Relaxed structures: InAlPAs

A uniaxial stress strained InAlPAs along [001]. Positive strain is tensile. Indices refer to the conventional cell of the ordered crystal (Pmm2). On the tetragonal axes of the simpler crystal in which P and As aren't told apart, [001] is of the type <001>. The atoms and the rest of the lattice relaxed, so that the only stress is the imposed one.

InAlPAs (Pmm2), -1.5% uniaxial strain along [001], relaxed in PBEsol (VASP):
{"group": "Pmm2", "cell": {"a": 4.089, "b": 4.116, "c": 5.684}, "sites": [["Al", "1b", 0, 0.5, 0.7417], ["As", "1a", 0, 0, 0.9777], ["In", "1c", 0.5, 0, 0.2593], ["P", "1d", 0.5, 0.5, 0.5213]]}

InAlPAs (Pmm2), +1.5% uniaxial strain along [001], relaxed in PBEsol (VASP):
{"group": "Pmm2", "cell": {"a": 4.047, "b": 4.073, "c": 5.857}, "sites": [["Al", "1b", 0, 0.5, 0.7419], ["As", "1a", 0, 0, 0.9787], ["In", "1c", 0.5, 0, 0.2589], ["P", "1d", 0.5, 0.5, 0.5205]]}

InAlPAs (Pmm2), +3% uniaxial strain along [001], relaxed in PBEsol (VASP):
{"group": "Pmm2", "cell": {"a": 4.028, "b": 4.053, "c": 5.944}, "sites": [["Al", "1b", 0, 0.5, 0.742], ["As", "1a", 0, 0, 0.9791], ["In", "1c", 0.5, 0, 0.2588], ["P", "1d", 0.5, 0.5, 0.5201]]}

InAlPAs (Pmm2), +3% uniaxial strain along [001], other dimensions held, relaxed in PBEsol (VASP):
{"group": "Pmm2", "cell": {"a": 4.068, "b": 4.094, "c": 5.944}, "sites": [["Al", "1b", 0, 0.5, 0.742], ["As", "1a", 0, 0, 0.9791], ["In", "1c", 0.5, 0, 0.2588], ["P", "1d", 0.5, 0.5, 0.5201]]}
